Magnetic moments of Gd2Au2Sn (P4/mbm)

The starting structure is Materials Project mp-1080661.

VASP relaxed the atoms and the lattice in PBE+U, with PBE PAW potentials (Sn_d, Gd, Au), a 520 eV cutoff, Gaussian smearing of 0.1 eV, U = 6 eV on Gd f and 3×3×7 k-points along the computed cell's own vectors. The spins are collinear and spin–orbit coupling is left out, so no moment has an orbital part. An atom's moment is the part within a sphere round it, so the atoms' moments needn't add up to the cell's. In a test, a search of spin orders like the one below ended with antiparallel spins for three in four known antiferromagnets, and with parallel ones for seven in eight ferromagnets.

Computing times, on virtual CPUs of a shared server
Method | k-points | Work | Runs | Total CPU time
PBE+U (VASP) | 3×3×7 | 1 cell of 10 atoms, relaxed | 8 | 35 h
A total includes any relaxation, mostly from another method's geometry, and further runs for band edges, spin states, other properties or references, whose cells and meshes can differ.

The PBE+U formation energy is against the pure elements, each relaxed by the same method, and has no fitted corrections. In a test on known compounds, such values lay typically 0.05 eV per atom from measured enthalpies, and over 0.18 in one case of ten. It doesn't show whether the crystal is stable against other compounds.

The crystal is tetragonal (P4/mbm). Its 10-atom cell in extended XYZ format, in Å:
10
Lattice="8.0463 0 0 0 8.0463 0 0 0 3.7989" pbc="T T T"
Sn 4.023 4.023 0
Sn 0 0 0
Gd 5.405 1.382 1.899
Gd 2.642 6.665 1.899
Gd 1.382 2.642 1.899
Gd 6.665 5.405 1.899
Au 1.014 5.037 0
Au 7.032 3.009 0
Au 5.037 7.032 0
Au 3.009 1.014 0

Spin moments in μB, in the same order of atoms:
PBE+U: −0.02 −0.02 6.93 6.93 6.93 6.93 −0.01 −0.01 −0.01 −0.01

Net spin moment of the 10-atom cell: PBE+U gives 29.12 μB
Formation energy: PBE+U gives −0.811 eV/atom
Volume: PBE+U gives 24.60 Å³ per atom

In PBE+U the state given has parallel spins, and no gap or one of under 0.1 eV. Its spins started with sizes of 7 μB on Gd. The crystal was first relaxed from a start with parallel spins, and two other patterns of signs were then tried at that geometry. The first state is the one given. The nearest other had antiparallel spins that cancel, and lay 2 meV per atom of Gd above it. So small a difference leaves the true order open. The relaxation kept the symmetry of the atoms and their starting spins. Any distortions of under 0.02 Å were then averaged out.